Relaxed structures: Ti3Pt2NiSi3

Films of Ti3Pt2NiSi3 were cut with (010) or (100) faces. Each has the bulk's composition, and bare surfaces. Indices refer to the conventional cell of the ordered crystal (Imm2). On the cubic axes of the simpler crystal in which Ni and Pt aren't told apart, (010) is of the type {110} and (100) is of the type {110}. The in-plane lattice was held at the bulk's, and all atoms relaxed.

Ti3Pt2NiSi3 (Imm2), relaxed in r2SCAN+rVV10:
{"group": "Imm2", "cell": {"a": 4.06, "b": 12.181, "c": 5.776}, "sites": [["Ni", "2b", 0, 0.5, 0.7501], ["Pt", "4d", 0, 0.1655, 0.7499], ["Si", "2a", 0, 0, 0.0078], ["Si", "4d", 0, 0.3372, 0.9953], ["Ti", "2a", 0, 0, 0.4808], ["Ti", "4d", 0, 0.339, 0.5104]]}

The (010) surface of Ti3Pt2NiSi3 (Imm2), 12.2 Å film, relaxed in r2SCAN:
18
Lattice="4.0697 0 0 0 5.7887 0 0 0 23.0967" pbc="T T F"
Ti 0 2.691 6.516
Pt 2.035 4.284 6.593
Si 0 5.734 6.602
Ti 2.035 0.165 8.476
Ni 0 1.518 8.525
Si 2.035 2.872 8.493
Si 0 0.073 10.49
Ti 0 2.886 10.471
Pt 2.035 4.379 10.501
Pt 0 1.485 12.596
Si 2.035 2.967 12.607
Ti 2.035 5.781 12.625
Ti 0 3.059 14.621
Ni 2.035 4.412 14.572
Si 0 5.767 14.604
Pt 0 1.39 16.504
Si 2.035 2.839 16.495
Ti 2.035 5.585 16.581

The (010) surface of Ti3Pt2NiSi3 (Imm2), 12.2 Å film, relaxed in PBEsol:
18
Lattice="4.0503 0 0 0 5.765 0 0 0 23.0967" pbc="T T F"
Ti 0 2.695 6.535
Pt 2.025 4.271 6.607
Si 0 5.685 6.644
Ti 2.025 0.166 8.496
Ni 0 1.509 8.532
Si 2.025 2.861 8.509
Si 0 0.075 10.494
Ti 0 2.876 10.474
Pt 2.025 4.363 10.508
Pt 0 1.481 12.589
Si 2.025 2.957 12.603
Ti 2.025 5.758 12.622
Ti 0 3.048 14.601
Ni 2.025 4.392 14.565
Si 0 5.743 14.587
Pt 0 1.389 16.49
Si 2.025 2.802 16.453
Ti 2.025 5.577 16.562

The (010) surface of Ti3Pt2NiSi3 (Imm2), 12.2 Å film, relaxed in r2SCAN+rVV10:
18
Lattice="4.0603 0 0 0 5.7764 0 0 0 23.0967" pbc="T T F"
Ti 0 2.685 6.519
Pt 2.03 4.275 6.599
Si 0 5.718 6.612
Ti 2.03 0.165 8.483
Ni 0 1.515 8.53
Si 2.03 2.867 8.499
Si 0 0.074 10.491
Ti 0 2.88 10.473
Pt 2.03 4.371 10.504
Pt 0 1.483 12.593
Si 2.03 2.962 12.605
Ti 2.03 5.769 12.624
Ti 0 3.053 14.614
Ni 2.03 4.403 14.567
Si 0 5.756 14.598
Pt 0 1.387 16.498
Si 2.03 2.83 16.485
Ti 2.03 5.573 16.578

The (100) surface of Ti3Pt2NiSi3 (Imm2), 8.1 Å film, relaxed in r2SCAN:
36
Lattice="12.2095 0 0 0 5.7887 0 0 0 19.0757" pbc="T T F"
Ti 6.105 0.146 6.518
Si 6.105 2.905 6.525
Ti 1.928 5.76 6.456
Ti 10.282 5.76 6.456
Si 1.959 3.075 6.634
Si 10.251 3.075 6.634
Pt 4.057 4.357 6.581
Pt 8.153 4.357 6.581
Ni 0 4.342 6.695
Pt 2.033 1.387 8.52
Ni 6.105 1.373 8.524
Pt 10.177 1.387 8.52
Ti 4.166 2.779 8.504
Ti 8.043 2.779 8.504
Si 0 5.71 8.523
Si 4.102 5.785 8.495
Si 8.108 5.785 8.495
Ti 0 2.913 8.584
Ti 6.105 0.018 10.492
Si 6.105 2.815 10.553
Si 2.003 2.891 10.581
Si 10.207 2.891 10.581
Ni 0 4.268 10.552
Pt 4.072 4.282 10.556
Pt 8.137 4.282 10.556
Ti 1.938 5.673 10.572
Ti 10.271 5.673 10.572
Si 4.146 0.181 12.442
Si 8.063 0.181 12.442
Ni 6.105 1.448 12.381
Pt 2.048 1.463 12.494
Pt 10.162 1.463 12.494
Si 0 0.01 12.551
Ti 4.177 2.866 12.62
Ti 8.032 2.866 12.62
Ti 0 3.04 12.557

The (100) surface of Ti3Pt2NiSi3 (Imm2), 8.1 Å film, relaxed in PBEsol:
36
Lattice="12.1516 0 0 0 5.765 0 0 0 19.0757" pbc="T T F"
Ti 6.076 0.133 6.535
Si 6.076 2.905 6.542
Ti 1.918 5.731 6.472
Ti 10.233 5.731 6.472
Pt 4.039 4.333 6.585
Pt 8.112 4.333 6.585
Si 1.949 3.071 6.66
Si 10.202 3.071 6.66
Ni 0 4.327 6.703
Pt 2.023 1.384 8.522
Ni 6.076 1.37 8.525
Pt 10.128 1.384 8.522
Ti 4.145 2.769 8.512
Ti 8.006 2.769 8.512
Si 0 5.683 8.535
Si 4.085 5.759 8.503
Si 8.066 5.759 8.503
Ti 0 2.903 8.59
Ti 6.076 0.02 10.486
Si 6.076 2.801 10.541
Si 1.99 2.876 10.573
Si 10.161 2.876 10.573
Ni 0 4.252 10.551
Pt 4.052 4.266 10.554
Pt 8.099 4.266 10.554
Ti 1.93 5.652 10.564
Ti 10.221 5.652 10.564
Si 4.127 0.188 12.416
Si 8.025 0.188 12.416
Ni 6.076 1.445 12.373
Si 0 0.022 12.534
Pt 2.036 1.45 12.491
Pt 10.115 1.45 12.491
Ti 0 3.016 12.541
Ti 4.157 2.849 12.604
Ti 7.994 2.849 12.604

The (100) surface of Ti3Pt2NiSi3 (Imm2), 8.1 Å film, relaxed in r2SCAN+rVV10:
36
Lattice="12.1815 0 0 0 5.7764 0 0 0 19.0757" pbc="T T F"
Ti 6.091 0.148 6.517
Si 6.091 2.904 6.533
Ti 1.924 5.755 6.455
Ti 10.258 5.755 6.455
Si 1.954 3.064 6.634
Si 10.227 3.064 6.634
Pt 4.047 4.35 6.584
Pt 8.135 4.35 6.584
Ni 0 4.332 6.696
Pt 2.027 1.381 8.525
Ni 6.091 1.369 8.525
Pt 10.154 1.381 8.525
Ti 4.156 2.772 8.505
Ti 8.026 2.772 8.505
Si 0 5.694 8.526
Si 4.093 5.771 8.498
Si 8.088 5.771 8.498
Ti 0 2.906 8.585
Ti 6.091 0.018 10.491
Si 6.091 2.806 10.55
Si 1.998 2.882 10.578
Si 10.184 2.882 10.578
Ni 0 4.257 10.55
Pt 4.063 4.27 10.551
Pt 8.118 4.27 10.551
Ti 1.935 5.66 10.571
Ti 10.246 5.66 10.571
Si 4.136 0.176 12.441
Si 8.045 0.176 12.441
Ni 6.091 1.444 12.38
Si 0 0.016 12.543
Pt 2.044 1.461 12.492
Pt 10.137 1.461 12.492
Ti 4.167 2.867 12.621
Ti 8.014 2.867 12.621
Ti 0 3.037 12.559
